Relaxed structures: Y3Sc2AlN6

The amount of P in Y3Sc2AlN6 was varied, by putting it in place of one N atom (next to 2 Al and 4 Y) in cells of 48, 24 and 12 atoms. In each cell the atoms and the lattice relaxed.

Y3Sc2AlN6 (Cm), relaxed in r2SCAN:
{"group": "Cm", "cell": {"a": 14.647, "b": 3.256, "c": 6.526, "beta": 102.36}, "sites": [["Al", "2a", 0.1837, 0.5, 0.3379], ["N", "2a", 0.001, 0.5, 0.7601], ["N", "2a", 0.1655, 0, 0.1132], ["N", "2a", 0.1678, 0, 0.5587], ["N", "2a", 0.324, 0.5, 0.3984], ["N", "2a", 0.3323, 0.5, 0.9257], ["N", "2a", 0.4867, 0, 0.2297], ["Sc", "2a", 0.3346, 0, 0.1668], ["Sc", "2a", 0.4985, 0.5, 0.0068], ["Y", "2a", 0.0052, 0, 0.489], ["Y", "2a", 0.1669, 0.5, 0.8486], ["Y", "2a", 0.3338, 0, 0.6651]]}

Y3Sc2AlN6 (Cm), relaxed in PBEsol:
{"group": "Cm", "cell": {"a": 14.519, "b": 3.239, "c": 6.485, "beta": 102.47}, "sites": [["Al", "2a", 0.1815, 0.5, 0.3371], ["N", "2a", 0.0008, 0.5, 0.7605], ["N", "2a", 0.1653, 0, 0.112], ["N", "2a", 0.1675, 0, 0.5598], ["N", "2a", 0.325, 0.5, 0.3985], ["N", "2a", 0.3329, 0.5, 0.9261], ["N", "2a", 0.488, 0, 0.2304], ["Sc", "2a", 0.3349, 0, 0.1669], ["Sc", "2a", 0.4989, 0.5, 0.0061], ["Y", "2a", 0.0044, 0, 0.4897], ["Y", "2a", 0.1671, 0.5, 0.8483], ["Y", "2a", 0.3337, 0, 0.6647]]}

Y3Sc2AlN6 (Cm), relaxed in HSE06:
{"group": "Cm", "cell": {"a": 14.594, "b": 3.248, "c": 6.509, "beta": 102.4}, "sites": [["Al", "2a", 0.3169, 0, 0.6625], ["N", "2a", 0.0125, 0.5, 0.7698], ["N", "2a", 0.1676, 0, 0.0742], ["N", "2a", 0.1756, 0, 0.6012], ["N", "2a", 0.3322, 0.5, 0.4408], ["N", "2a", 0.3341, 0.5, 0.8873], ["N", "2a", 0.4989, 0, 0.2399], ["Sc", "2a", 0.0016, 0, 0.9932], ["Sc", "2a", 0.1657, 0.5, 0.8332], ["Y", "2a", 0.1665, 0.5, 0.3352], ["Y", "2a", 0.3333, 0, 0.1518], ["Y", "2a", 0.495, 0.5, 0.511]]}

Y3Sc2AlN6 (Cm), relaxed in HSEsol:
{"group": "Cm", "cell": {"a": 14.478, "b": 3.229, "c": 6.472, "beta": 102.46}, "sites": [["Al", "2a", 0.318, 0, 0.6631], ["N", "2a", 0.0117, 0.5, 0.7694], ["N", "2a", 0.1673, 0, 0.0736], ["N", "2a", 0.1753, 0, 0.6013], ["N", "2a", 0.3324, 0.5, 0.4405], ["N", "2a", 0.3341, 0.5, 0.8877], ["N", "2a", 0.499, 0, 0.2395], ["Sc", "2a", 0.0013, 0, 0.9931], ["Sc", "2a", 0.1658, 0.5, 0.8332], ["Y", "2a", 0.1665, 0.5, 0.3353], ["Y", "2a", 0.3332, 0, 0.1525], ["Y", "2a", 0.4955, 0.5, 0.5107]]}

P substituting for N (next to 2 Al and 4 Y) in Y3Sc2AlN6 (Cm), 4.17% P, relaxed in r2SCAN:
48
Lattice="7.445 4.9237 0.0878 5.9586 -1.6444 6.4914 1.4891 -6.5659 -6.4008" pbc="T T T"
Sc 1.626 -6.573 -6.259
Sc 6.244 -3.273 -5.297
N 8.322 -3.292 -4.887
Al 3.815 -4.55 -4.187
N 5.746 -4.857 -3.799
N 5.707 -1.616 -3.78
Y 0.847 -3.3 -3.261
Y 8.002 -1.644 -3.176
N 3.192 -3.183 -2.86
P 10.576 -1.639 -2.94
Y 5.587 -6.589 -2.005
Y 5.453 -3.304 -2.032
Y 5.454 0.02 -2.04
N 7.856 -6.548 -1.463
N 7.837 3.262 -1.456
N 7.776 -3.296 -1.443
N 7.778 0.009 -1.431
Y 2.722 -1.658 -0.959
Y 10.108 -3.297 -0.746
Y 10.097 0.006 -0.727
N 5.04 -4.932 -0.416
N 12.427 -3.283 -0.351
N 5.075 -1.653 -0.409
N 5.069 1.652 -0.418
Sc 7.411 -4.934 0.15
Sc 7.323 -1.63 0.145
Sc 7.343 1.642 0.136
N 2.369 0.003 0.464
N 9.741 -4.92 0.829
N 9.747 -1.637 0.872
N 9.779 1.622 0.852
Sc 4.645 0.002 1.139
Sc 4.779 -3.312 1.15
Sc 12.188 -1.634 1.205
N 6.891 -3.291 1.557
N 14.277 -1.625 1.605
N 6.829 -0.003 1.554
Al 9.79 2.892 2.329
Al 9.704 -3.173 2.366
Al 9.734 -0.081 2.371
N 4.282 -1.714 2.621
N 11.7 -0.02 2.718
Y 6.795 -1.646 3.221
Y 6.798 1.655 3.208
N 9.147 -1.642 3.641
N 9.161 1.533 3.628
Y 11.481 1.641 4.463
Y 8.687 0.008 5.506

P substituting for N (next to 2 Al and 4 Y) in Y3Sc2AlN6 (Cm), 4.17% P, relaxed in PBEsol:
48
Lattice="7.3758 4.8953 0.0734 5.8926 -1.6368 6.4326 1.4863 -6.5268 -6.3531" pbc="T T T"
Sc 1.6 -6.533 -6.215
Sc 6.195 -3.256 -5.262
Al 3.767 -4.559 -4.187
N 5.718 -4.838 -3.776
N 5.662 -1.611 -3.765
Y 0.832 -3.281 -3.23
Y 7.926 -1.633 -3.154
P 10.481 -1.632 -2.924
N 3.156 -3.177 -2.831
Y 5.544 -6.548 -1.996
Y 5.4 -3.286 -2.031
Y 5.4 0.019 -2.04
N 7.788 -6.511 -1.458
N 7.765 3.245 -1.455
N 7.707 -3.275 -1.445
N 7.707 0.007 -1.436
Y 2.7 -1.642 -0.955
Y 10.026 -3.28 -0.768
Y 10.015 0.012 -0.753
N 5.002 -4.902 -0.417
N 12.331 -3.264 -0.363
N 5.028 -1.642 -0.411
N 5.026 1.641 -0.422
Sc 7.349 -4.903 0.137
Sc 7.279 -1.622 0.131
Sc 7.29 1.635 0.121
N 2.347 0.007 0.498
N 9.647 -4.885 0.8
N 9.644 -1.627 0.834
N 9.679 1.61 0.817
Sc 4.738 -3.29 1.133
Sc 4.621 0 1.124
Sc 12.068 -1.625 1.18
N 6.847 -3.272 1.538
N 6.791 -0.003 1.533
N 6.781 3.254 1.494
N 14.154 -1.616 1.573
Al 9.571 -3.179 2.314
Al 9.605 -0.071 2.319
Al 9.677 2.905 2.271
N 4.259 -1.698 2.596
N 11.595 -0.018 2.675
Y 6.716 -1.638 3.193
Y 6.721 1.647 3.18
N 9.042 -1.637 3.616
N 9.063 1.534 3.598
Y 11.359 1.629 4.402
Y 8.601 0.005 5.452

P substituting for N (next to 2 Al and 4 Y) in Y3Sc2AlN6 (Cm), 4.17% P, relaxed in HSE06:
48
Lattice="7.4216 4.9113 0.0864 5.9387 -1.6399 6.4723 1.4856 -6.5496 -6.3837" pbc="T T T"
Sc 1.617 -6.558 -6.244
Sc 6.223 -3.266 -5.285
N 8.302 -3.284 -4.871
Al 3.799 -4.544 -4.181
N 5.733 -4.847 -3.788
N 5.693 -1.612 -3.768
Y 0.843 -3.291 -3.253
Y 7.978 -1.64 -3.17
P 10.546 -1.634 -2.927
N 3.18 -3.177 -2.847
Y 5.571 -6.572 -1.999
Y 5.431 -3.297 -2.032
Y 5.432 0.02 -2.04
N 7.832 -6.532 -1.458
N 7.812 3.254 -1.451
N 7.753 -3.287 -1.439
N 7.755 0.008 -1.427
Y 2.711 -1.651 -0.959
Y 10.077 -3.289 -0.748
Y 10.064 0.007 -0.729
N 5.026 -4.919 -0.415
N 12.392 -3.275 -0.352
N 5.058 -1.649 -0.41
N 5.053 1.647 -0.419
Sc 7.386 -4.92 0.147
Sc 7.301 -1.626 0.142
Sc 7.317 1.637 0.132
N 2.366 0.003 0.469
N 9.716 -4.906 0.822
N 9.753 1.616 0.846
N 9.721 -1.633 0.864
Sc 4.761 -3.302 1.145
Sc 4.626 0.001 1.134
Sc 12.147 -1.629 1.2
N 6.877 -3.282 1.555
N 14.238 -1.621 1.603
N 6.818 -0.003 1.552
Al 9.754 2.891 2.316
Al 9.666 -3.166 2.354
Al 9.697 -0.077 2.358
N 4.272 -1.708 2.614
N 11.666 -0.019 2.71
Y 6.772 -1.642 3.208
Y 6.774 1.651 3.196
N 9.116 -1.638 3.635
N 9.13 1.532 3.622
Y 11.439 1.638 4.445
Y 8.657 0.005 5.487

P substituting for N (next to 2 Al and 4 Y) in Y3Sc2AlN6 (Cm), 4.17% P, relaxed in HSEsol:
48
Lattice="7.3621 4.8814 0.0787 5.8855 -1.6309 6.4256 1.4794 -6.509 -6.3429" pbc="T T T"
Sc 1.595 -6.516 -6.207
Sc 6.175 -3.247 -5.254
Al 3.764 -4.536 -4.168
N 5.699 -4.821 -3.766
N 5.647 -1.605 -3.752
Y 0.831 -3.272 -3.23
Y 7.912 -1.629 -3.156
P 10.462 -1.625 -2.908
N 3.152 -3.166 -2.824
Y 5.533 -6.53 -1.991
Y 5.388 -3.276 -2.026
Y 5.387 0.018 -2.035
N 7.772 -6.493 -1.449
N 7.694 -3.266 -1.434
N 7.693 0.008 -1.425
N 7.75 3.236 -1.444
Y 2.69 -1.639 -0.955
Y 10.001 -3.272 -0.763
Y 9.989 0.011 -0.745
N 4.991 -4.888 -0.413
N 12.305 -3.255 -0.356
N 5.019 -1.639 -0.409
N 5.014 1.636 -0.418
Sc 7.33 -4.889 0.141
Sc 7.26 -1.617 0.135
Sc 7.267 1.628 0.126
N 2.352 0.005 0.487
N 9.637 -4.872 0.811
N 9.636 -1.623 0.843
N 9.67 1.605 0.832
Sc 4.723 -3.28 1.132
Sc 4.596 0 1.122
Sc 12.042 -1.619 1.182
N 6.833 -3.263 1.542
N 6.778 -0.003 1.538
N 6.766 3.246 1.499
N 14.126 -1.613 1.582
Al 9.567 -3.162 2.318
Al 9.6 -0.069 2.323
Al 9.667 2.89 2.282
N 4.245 -1.695 2.594
N 11.572 -0.018 2.68
Y 6.71 -1.632 3.184
Y 6.713 1.643 3.172
N 9.033 -1.629 3.609
N 9.052 1.53 3.597
Y 11.341 1.626 4.402
Y 8.584 0.004 5.445

P substituting for N (next to 2 Al and 4 Y) in Y3Sc2AlN6 (Cm), 8.33% P, relaxed in r2SCAN:
24
Lattice="0.0173 6.6266 0.0744 1.5142 -0.0681 -6.4358 -7.5661 -1.677 -0.1043" pbc="T T T"
Sc 1.403 3.213 -6.354
Sc -6.007 4.844 -6.327
N -3.649 4.709 -5.914
N -3.661 1.571 -5.693
Sc -1.181 1.593 -5.374
Sc -1.255 4.858 -5.355
N 0.888 1.601 -4.98
N 0.859 4.891 -4.936
Al -3.616 3.153 -4.374
Al -3.637 0.366 -4.161
N -1.715 0.042 -3.858
N -1.694 3.253 -3.876
Y -6.686 1.576 -3.358
Y 0.574 -0.05 -3.278
P -4.384 5.013 -3.052
N -4.283 1.698 -2.917
Y -1.984 1.661 -2.078
Y -1.917 4.946 -2.045
N 0.355 1.644 -1.498
N 0.378 4.893 -1.506
Y -4.83 3.185 -1.015
Y -4.851 -0.073 -0.887
N -2.483 -0.019 -0.509
N -2.392 3.296 -0.472

P substituting for N (next to 2 Al and 4 Y) in Y3Sc2AlN6 (Cm), 8.33% P, relaxed in PBEsol:
24
Lattice="0.003 6.5886 0.0108 1.5119 -0.0097 -6.3845 -7.4817 -1.6507 -0.0714" pbc="T T T"
Sc 1.414 3.277 -6.318
Sc -5.921 4.918 -6.299
N -3.603 4.888 -5.918
N -3.628 1.638 -5.672
Sc -1.154 1.643 -5.339
Sc -1.265 4.915 -5.339
N 0.911 1.655 -4.951
N 0.856 4.917 -4.944
Al -3.597 3.055 -4.263
Al -3.622 0.292 -4.221
N -1.681 0.046 -3.852
N -1.659 3.252 -3.852
Y -6.637 1.632 -3.32
Y 0.567 -0.011 -3.238
P -4.34 4.951 -3.073
N -4.24 1.664 -2.904
Y -1.966 1.654 -2.075
Y -1.898 4.928 -2.049
N -7.109 3.257 -1.595
N 0.355 1.67 -1.523
Y -4.78 3.238 -0.972
Y -4.78 0.01 -0.944
N -2.441 0 -0.503
N -2.389 3.288 -0.49

P substituting for N (next to 2 Al and 4 Y) in Y3Sc2AlN6 (Cm), 8.33% P, relaxed in HSE06:
24
Lattice="0.0157 6.6076 0.0722 1.5083 -0.0663 -6.4175 -7.544 -1.6705 -0.1054" pbc="T T T"
Sc 1.393 3.204 -6.339
Sc -6.006 4.832 -6.321
N -3.627 4.701 -5.897
N -3.647 1.569 -5.682
Sc -1.18 1.592 -5.36
Sc -1.261 4.846 -5.342
N 0.887 1.601 -4.961
N 0.858 4.882 -4.92
Al -3.609 3.149 -4.368
Al -3.632 0.363 -4.153
N -1.685 3.245 -3.864
N -1.708 0.041 -3.846
Y -6.671 1.574 -3.354
Y 0.572 -0.049 -3.275
P -4.372 4.996 -3.041
N -4.274 1.69 -2.903
Y -1.985 1.657 -2.08
Y -1.914 4.931 -2.041
N 0.355 1.642 -1.491
N 0.373 4.885 -1.498
Y -4.819 3.18 -1.015
Y -4.838 -0.072 -0.887
N -2.467 -0.019 -0.507
N -2.387 3.284 -0.473

P substituting for N (next to 2 Al and 4 Y) in Y3Sc2AlN6 (Cm), 8.33% P, relaxed in HSEsol:
24
Lattice="0.0134 6.5669 0.0562 1.5024 -0.0513 -6.3772 -7.4788 -1.6576 -0.0925" pbc="T T T"
Sc 1.4 3.206 -6.297
Sc -5.944 4.826 -6.284
N -3.585 4.714 -5.862
N -3.62 1.579 -5.65
Sc -1.165 1.597 -5.329
Sc -1.257 4.836 -5.313
N 0.893 1.606 -4.933
N 0.861 4.864 -4.9
Al -3.586 3.12 -4.33
Al -3.609 0.346 -4.145
N -1.69 0.041 -3.831
N -1.662 3.229 -3.841
Y 0.568 -0.043 -3.252
Y -6.621 1.576 -3.324
P -4.333 4.96 -3.025
N -4.237 1.677 -2.883
Y -1.967 1.647 -2.07
Y -1.893 4.902 -2.03
N -7.106 3.208 -1.587
N 0.355 1.638 -1.489
Y -4.773 3.172 -1.005
Y -4.793 -0.055 -0.893
N -2.438 -0.013 -0.501
N -2.373 3.266 -0.473

P substituting for N (next to 2 Al and 4 Y) in Y3Sc2AlN6 (Cm), 16.7% P, relaxed in r2SCAN:
12
Lattice="0 3.3101 0 -1.5793 0 6.5249 7.9107 -1.6551 0.0926" pbc="T T T"
Sc 7.612 1.655 0.142
N 2.76 0 0.771
Sc 5.077 0 1.104
N 7.152 0 1.568
Al 2.764 1.655 2.127
N 4.618 1.655 2.685
Y 6.955 1.655 3.266
P 1.731 0 3.569
Y 4.271 0 4.474
N 6.635 0 5.109
Y 1.128 1.655 5.694
N 3.898 1.655 6.119

P substituting for N (next to 2 Al and 4 Y) in Y3Sc2AlN6 (Cm), 16.7% P, relaxed in PBEsol:
12
Lattice="0 3.2698 0 -1.591 0 6.5054 7.8267 -1.6349 0.0578" pbc="T T T"
Sc 7.57 1.635 0.124
N 2.69 0 0.75
Sc 5.029 0 1.076
N 7.091 0 1.535
Al 2.716 1.635 2.071
N 4.562 1.635 2.651
Y 6.851 1.635 3.238
P 1.682 0 3.54
Y 4.213 0 4.445
N 6.541 0 5.066
Y 1.115 1.635 5.665
N 3.804 1.635 6.082
